Relaxed structures: Ba2TaO4

One point defect at a time was put into Ba2TaO4: O vacancy (next to 1 Ta); Ba vacancy; Ta vacancy. The perfect cell has 35 atoms. Its lattice was held, and the atoms relaxed.

Ba2TaO4 (I4/mmm), relaxed in PBEsol:
{"group": "I4/mmm", "cell": {"a": 4.063, "c": 13.278}, "sites": [["Ba", "4e", 0, 0, 0.3512], ["O", "4c", 0, 0.5, 0], ["O", "4e", 0, 0, 0.1526], ["Ta", "2a", 0, 0, 0]]}

A neutral O vacancy (next to 1 Ta) in Ba2TaO4 (I4/mmm), 35-atom cell, relaxed in PBEsol:
{"group": "I4", "cell": {"a": 9.086, "c": 13.278}, "sites": [["Ba", "2a", 0, 0, 0.2473], ["Ba", "2a", 0, 0, 0.9552], ["Ba", "8c", 0.1009, 0.299, 0.4514], ["Ba", "8c", 0.1011, 0.3037, 0.7484], ["O", "2a", 0, 0, 0.4436], ["O", "4b", 0, 0.5, 0.1013], ["O", "8c", 0.0975, 0.3022, 0.9473], ["O", "8c", 0.0995, 0.8005, 0.6008], ["O", "8c", 0.1006, 0.7997, 0.0989], ["O", "8c", 0.1013, 0.298, 0.2529], ["Ta", "2a", 0, 0, 0.5992], ["Ta", "8c", 0.1017, 0.3006, 0.1002]]}

A neutral Ba vacancy in Ba2TaO4 (I4/mmm), 35-atom cell, relaxed in PBEsol:
{"group": "I4", "cell": {"a": 9.086, "c": 13.278}, "sites": [["Ba", "2a", 0, 0, 0.2416], ["Ba", "8c", 0.0968, 0.2946, 0.7499], ["Ba", "8c", 0.1051, 0.3016, 0.4525], ["O", "2a", 0, 0, 0.445], ["O", "2a", 0, 0, 0.7443], ["O", "4b", 0, 0.5, 0.1059], ["O", "8c", 0.0997, 0.8002, 0.5991], ["O", "8c", 0.1018, 0.7971, 0.1013], ["O", "8c", 0.103, 0.3201, 0.95], ["O", "8c", 0.1044, 0.3009, 0.2514], ["Ta", "2a", 0, 0, 0.5976], ["Ta", "8c", 0.0981, 0.2982, 0.098]]}

A neutral Ta vacancy in Ba2TaO4 (I4/mmm), 35-atom cell, relaxed in PBEsol:
{"group": "I4/m", "cell": {"a": 9.086, "c": 13.278}, "sites": [["Ba", "4e", 0, 0, 0.3606], ["Ba", "16i", 0.0903, 0.2751, 0.1449], ["O", "4c", 0, 0.5, 0], ["O", "4e", 0, 0, 0.1826], ["O", "8h", 0.1046, 0.7838, 0], ["O", "8h", 0.1062, 0.8006, 0.5], ["O", "16i", 0.0918, 0.3, 0.3499], ["Ta", "8h", 0.0995, 0.3029, 0.5]]}
